CaRhIn2 (Cmcm)

This crystal was modelled from SrIrIn2 (Cmcm) by replacing Sr by Ca, then replacing Ir by Rh.

Method
The geometry is from r2SCAN (VASP, 450 eV cutoff) under symmetry constraints. Values from PBEsol (GPAW), the machine-learned potential SevenNet-l3i5 and optPBE-vdW (VASP) follow a separate relaxation.

Computing times, on virtual CPUs of a shared Intel Xeon server
Method | k-points | One run
r2SCAN (VASP) | 10×10×5 | not given
r2SCAN (GPAW) | 10×10×5 | 5.8 min on 8 CPUs
PBEsol (GPAW) | 10×10×5 | 3.2 min on 8 CPUs
optPBE-vdW (VASP) | 10×10×5 | not given
SevenNet-l3i5 | n/a | under 1 s on 1 CPU
PBEsol+DMFT (w2dynamics) | 8×8×4 | not given
One run is the wall time to compute the 8-atom cell from scratch, at fixed geometry with those k-points, plus any analysis of its bands, orbitals and charges, which differs between methods. DMFT's k-points and times are for primitive cells, which can have fewer atoms, and one run covers its bands and all the iterations of its loop.

optPBE-vdW is a nonlocal van der Waals functional whose exchange was fitted to molecular dimers. The density of states is a broadened average over interpolated bands, and can be 20% or more from the value at the Fermi level itself.

Structure
The crystal is orthorhombic, Cmcm (No. 63), with a = 4.343 Å, b = 10.405 Å, c = 7.894 Å. Its sites are Ca 4c (0, 0.0639, 3/4); In 8f (0, 0.6483, 0.052); Rh 4c (0, 0.2167, 1/4).

Stability
At 0 K, SevenNet-l3i5 finds no imaginary vibration in a supercell of 64 atoms.

Properties
Method | Formation energy (eV/atom) | Volume per atom (Å³) | Bulk modulus (GPa) | Density of states at E_F (states/eV per atom)
r2SCAN | −0.626 | 22.29 | n/a | 0.49
PBEsol | −0.556 | 21.70 | n/a | 0.50
SevenNet-l3i5 | −0.557 | 22.84 | 66 | n/a
optPBE-vdW | −0.534 | 22.88 | n/a | 0.49

It has no band gap in r2SCAN, and the states at the Fermi level are mainly Rh d and In p. Dynamical mean-field theory (PBEsol+DMFT in w2dynamics; U = 4.5 eV and J = 0.67 eV on Rh d) describes the paramagnet at 600 K. Such results depend on U and J. The paramagnet is a Fermi liquid. It has a mass enhancement of 1.0 and no large unscreened d moment.